Relaxed structures: Co3Fe

In Co3Fe, every Co atom was replaced by Pd or Pt. Each began in the structure of Co3Fe, and the atoms and the lattice relaxed within its symmetry.

Pd3Fe (Pm-3m), held on the lattice of Co3Fe, spin-polarized, relaxed in PBEsol (VASP):
{"group": "Pm-3m", "cell": {"a": 3.487}, "sites": [["Fe", "1a", 0, 0, 0], ["Pd", "3c", 0, 0.5, 0.5]]}
